Computed properties of Ba2RuPbO6 (P4/mmm)

This crystal was modelled from Ba2RuSnO6 (P4/mmm; itself made from BaRuO3 by substitution) by replacing Sn by Pb.

How was it computed?
We optimised the atoms and lattice with plane-wave PBEsol, keeping the symmetry. For comparison we relaxed it with the machine-learned potential SevenNet-l3i5 and r2SCAN.

Computing times, on virtual CPUs of a shared Intel Xeon (Granite Rapids) server
Method | k-points | One run
PBEsol | 8×8×4 | 70 s on 1 CPU
r2SCAN | 8×8×4 | 1.9 min on 2 CPUs
HSE06 | 5×5×2 | 2.2 min on 4 CPUs
SevenNet-l3i5 | n/a | under 1 s on 1 CPU
One run is the wall time to compute the 10-atom cell from scratch, at fixed geometry with those k-points, plus any analysis of its bands, orbitals and charges, which differs between methods.

A machine-learned potential finds that this structure, once disturbed, distorts and gains at least 17 meV per atom. PBEsol: This metal's phonons change too much with the k-mesh or smearing to give. Bulk Ba2RuPbO6 was computed with parallel spins. At its relaxed geometry under PBEsol, the lower of two antiparallel starts ends within 15 meV per magnetic atom, so the true order is left open.

Where are the atoms?
data_Ba2RuPbO6
_symmetry_space_group_name_H-M 'P4/mmm'
_symmetry_Int_Tables_number 123
_cell_length_a 4.158
_cell_length_b 4.158
_cell_length_c 8.389
_cell_angle_alpha 90
_cell_angle_beta 90
_cell_angle_gamma 90
loop_
_atom_site_label
_atom_site_fract_x
_atom_site_fract_y
_atom_site_fract_z
O1 0 0.5 0
O2 0.5 0.5 0.2716
O3 0 0.5 0.5
Ru1 0.5 0.5 0.5
Pb1 0.5 0.5 0
Ba1 0 0 0.2649

What does the calculation predict?
Formation energy (eV/atom): PBEsol gives −1.765, SevenNet-l3i5 gives −1.669, r2SCAN gives −1.942
Spin moment per atom (μB): PBEsol gives 0.27, r2SCAN gives 0.29
Volume per atom (Å³): PBEsol gives 14.51, SevenNet-l3i5 gives 15.09, r2SCAN gives 14.76
Bulk modulus (GPa): PBEsol gives 110, SevenNet-l3i5 gives 107

It has no band gap in PBEsol, and the states at the Fermi level are mainly Ru d and O p.

What is known of its stability?
At 0 K, PBEsol finds it unstable, with imaginary vibration at the zone centre (down to 95i cm⁻¹).